Crystal record: Pb2FeSbO6 (Fm-3m)

Pb2FeSbO6 was modelled from Ba2FeBiO6 (Fm-3m) by replacing Ba by Pb, then replacing Bi by Sb.

How was it computed?
r2SCAN: meta-GGA DFT (VASP), gave the structure
HSE06: hybrid DFT (VASP), at the r2SCAN geometry

Computing times, on virtual CPUs of a shared AMD EPYC server
Method | k-points | One run
r2SCAN (VASP) | 7×7×7 | not given
r2SCAN (GPAW) | 7×7×7 | 12 min on 8 CPUs
LAK (VASP) | 7×7×7 | not given
MS1 (VASP) | 7×7×7 | not given
HSE06 (VASP) | 6×6×6 | not given
PBEsol+DMFT (w2dynamics) | 12×12×12 | not given
One run is the wall time to compute the 10-atom cell from scratch, at fixed geometry with those k-points, plus any analysis of its bands, orbitals and charges, which differs between methods. HSE06 (VASP) takes its exact exchange from every second k-point along each axis. DMFT's k-points and times are for primitive cells, which can have fewer atoms, and one run covers its bands and all the iterations of its loop.

A machine-learned potential finds that this structure, once disturbed, distorts and gains at least 11 meV per atom. Spin-orbit coupling is left out of the properties listed below, though the crystal holds Pb and Sb. Bulk Pb2FeSbO6 was computed with parallel spins. At its relaxed geometry under PBEsol, one antiparallel start ends about 125 meV per magnetic atom lower, so the moment, gap and stability given are not the ground state's.

What does the calculation predict?
Band gap (eV): r2SCAN gives 1.38, HSE06 gives 2.72
Formation energy (eV/atom): r2SCAN gives −1.500
Spin moment per atom (μB): r2SCAN gives 0.50, HSE06 gives 0.50
Volume per atom (Å³): r2SCAN gives 12.72

In r2SCAN the valence edge is mainly O p and Fe d; the conduction edge is mainly Fe d. All-electron LDA in the program FLEUR disagrees on the band gap, giving 0.17 eV. PBEsol in the program VASP disagrees on the band gap, giving 0.34 eV. Dynamical mean-field theory (PBEsol+DMFT in w2dynamics; U = 7.2 eV and J = 0.82 eV on Fe d; a static U of 8 eV on O p and 2 eV on Sb p) describes the paramagnet at 600 K. Such results depend on U and J, and a gap is typically 0.6 eV off. The paramagnet is an insulator, whose states are 44% Fe d just below the gap and 20% just above. It has a gap of about 3.3 eV and unscreened d moments of up to 4.7 μB.

What has been measured?
The measured lattice constant a is 7.98361 Å at 300 K (Misjul et al., 2013), while r2SCAN gives 7.984 Å. The measured volume per atom is 12.72 Å³ at 300 K (Misjul et al., 2013), while r2SCAN gives 12.72 Å³.

What is known of its stability?
At 0 K, the machine-learned potential PET-OMat-S finds it unstable, with imaginary vibration at the zone centre (down to 130i cm⁻¹).

Where are the atoms?
The crystal is cubic (Fm-3m). Its primitive cell in JSON:
{"lattice_angstrom": [[0.0, 3.9921, 3.9921], [3.9921, 0.0, 3.9921], [3.9921, 3.9921, 0.0]], "species": ["O", "O", "O", "O", "O", "O", "Fe", "Pb", "Pb", "Sb"], "fractional": [[0.7519, 0.2481, 0.2481], [0.2481, 0.7519, 0.7519], [0.2481, 0.7519, 0.2481], [0.7519, 0.2481, 0.7519], [0.2481, 0.2481, 0.7519], [0.7519, 0.7519, 0.2481], [0.5, 0.5, 0.5], [0.25, 0.25, 0.25], [0.75, 0.75, 0.75], [0.0, 0.0, 0.0]]}